Trigonal HfVTiO6 from first principles

This crystal was derived from HfZrTiO6 (P3m1; itself made from HfO2 by substitution) by replacing Zr by V.

LDA: plane-wave DFT (Quantum ESPRESSO), gave the structure
MACE-MPA-0: machine-learned potential, relaxed for itself

Computing times, on virtual CPUs of a shared server
Method | k-points | One run
LDA (Quantum ESPRESSO) | 10×10×4 | 2 min on 8 CPUs
MACE-MPA-0 | n/a | under 1 s on 1 CPU
One run is the wall time to compute the 9-atom cell from scratch, at fixed geometry with those k-points, plus any analysis of its bands, orbitals and charges, which differs between methods.

A machine-learned potential finds that this structure, once disturbed, distorts and gains at least 153 meV per atom. The density of states is a broadened average over interpolated bands, and can be 20% or more from the value at the Fermi level itself. LDA often misses the gap of magnetic compounds like this one. The spins were started parallel, and another order may lie lower.

The crystal is trigonal (P3m1). Its primitive cell in POSCAR format:
HfVTiO6
1.0
3.4179 0 0
-1.7089 2.9599 0
0 0 8.2097
O Ti V Hf
6 1 1 1
Direct
0 0 0.7578
0.6667 0.3333 0.9316
0.6667 0.3333 0.3949
0.3333 0.6667 0.5704
0.3333 0.6667 0.0897
0 0 0.2532
0 0 0.0129
0.3333 0.6667 0.3242
0.6667 0.3333 0.6653

Property | LDA | MACE-MPA-0
Formation energy (eV/atom) | −3.150 | n/a
Spin moment per atom (μB) | 0.11 | n/a
Volume per atom (Å³) | 9.23 | 9.87
Bulk modulus (GPa) | n/a | 244
Density of states at E_F (states/eV per atom) | 0.31 | n/a

It has no band gap in LDA, and the states at the Fermi level are mainly V d.

At 0 K, MACE-MPA-0 finds it unstable, with imaginary vibration in a supercell of 36 atoms (down to 199i cm⁻¹).